Relaxed structures: Ta2RuCu

In Ta2RuCu, every Ta atom was replaced by Nb or W. Each began in the structure of Ta2RuCu, and the atoms and the lattice relaxed within its symmetry.

Ta2RuCu (I4/mmm), relaxed in PBE (SIESTA):
{"group": "I4/mmm", "cell": {"a": 4.039, "c": 7.626}, "sites": [["Cu", "2b", 0, 0, 0.5], ["Ru", "2a", 0, 0, 0], ["Ta", "4d", 0, 0.5, 0.25]]}

Nb2RuCu (I4/mmm), relaxed in r2SCAN (our DFT code):
{"group": "I4/mmm", "cell": {"a": 4.0, "c": 7.609}, "sites": [["Cu", "2b", 0, 0, 0.5], ["Nb", "4d", 0, 0.5, 0.25], ["Ru", "2a", 0, 0, 0]]}

Nb2RuCu (I4/mmm), relaxed in PBE (SIESTA):
{"group": "I4/mmm", "cell": {"a": 4.029, "c": 7.647}, "sites": [["Cu", "2b", 0, 0, 0.5], ["Nb", "4d", 0, 0.5, 0.25], ["Ru", "2a", 0, 0, 0]]}

W2RuCu (I4/mmm), relaxed in r2SCAN (our DFT code):
{"group": "I4/mmm", "cell": {"a": 3.803, "c": 7.868}, "sites": [["Cu", "2b", 0, 0, 0.5], ["Ru", "2a", 0, 0, 0], ["W", "4d", 0, 0.5, 0.25]]}

W2RuCu (I4/mmm), relaxed in PBE (SIESTA):
{"group": "I4/mmm", "cell": {"a": 3.84, "c": 7.909}, "sites": [["Cu", "2b", 0, 0, 0.5], ["Ru", "2a", 0, 0, 0], ["W", "4d", 0, 0.5, 0.25]]}

W2RuCu (I4/mmm), held on the lattice of Ta2RuCu, relaxed in PBEsol (our DFT code):
{"group": "I4/mmm", "cell": {"a": 3.975, "c": 7.574}, "sites": [["Cu", "2b", 0, 0, 0.5], ["Ru", "2a", 0, 0, 0], ["W", "4d", 0, 0.5, 0.25]]}

W2RuCu (I4/mmm), held on the lattice of Ta2RuCu, relaxed in r2SCAN (our DFT code):
{"group": "I4/mmm", "cell": {"a": 4.003, "c": 7.588}, "sites": [["Cu", "2b", 0, 0, 0.5], ["Ru", "2a", 0, 0, 0], ["W", "4d", 0, 0.5, 0.25]]}

W2RuCu (I4/mmm), held on the lattice of Ta2RuCu, relaxed in PBE (SIESTA):
{"group": "I4/mmm", "cell": {"a": 4.039, "c": 7.626}, "sites": [["Cu", "2b", 0, 0, 0.5], ["Ru", "2a", 0, 0, 0], ["W", "4d", 0, 0.5, 0.25]]}
